Mg2Hg2SeTe3 (Pm)

This crystal was modelled from Cd2Hg2SeTe3 (Pm; itself made from CdTe by substitution) by replacing Cd by Mg.

Method
PBEsol: plane-wave DFT (VASP), gave the structure
SevenNet-0: machine-learned potential, relaxed for itself

Computing times, on virtual CPUs of a shared server
Method | k-points | One run
PBEsol (VASP) | 5×8×5 | 4.7 min on 1 CPU
SevenNet-0 | n/a | under 1 s on 1 CPU
One run is the wall time to compute the 8-atom cell from scratch, at fixed geometry with those k-points, plus any analysis of its bands, orbitals and charges, which differs between methods.

Spin-orbit coupling is left out of the properties listed below, though the crystal holds Hg and Te.

Structure
The crystal is monoclinic (Pm). Its primitive cell in POSCAR format:
Mg2Hg2SeTe3
1.0
7.8283 0 0.0042
0 4.5287 0
-2.6054 0 7.3059
Se Mg Te Hg
1 2 3 2
Direct
0.8746 0.5 0.1226
0.5057 0 0.513
0.9888 0.5 0.4774
0.8778 0 0.6207
0.3788 0 0.1339
0.3676 0.5 0.6199
0.9975 0 0.008
0.5091 0.5 0.0044

Properties
Band gap (eV): PBEsol gives 0.03
Formation energy (eV/atom): PBEsol gives −0.500, SevenNet-0 gives −0.557
Volume per atom (Å³): PBEsol gives 32.38, SevenNet-0 gives 33.99
Bulk modulus (GPa): SevenNet-0 gives 37

The PBEsol gap is so narrow that the bands may be crossed or inverted.

Stability
At 0 K, SevenNet-0 finds no imaginary vibration in a supercell of 64 atoms.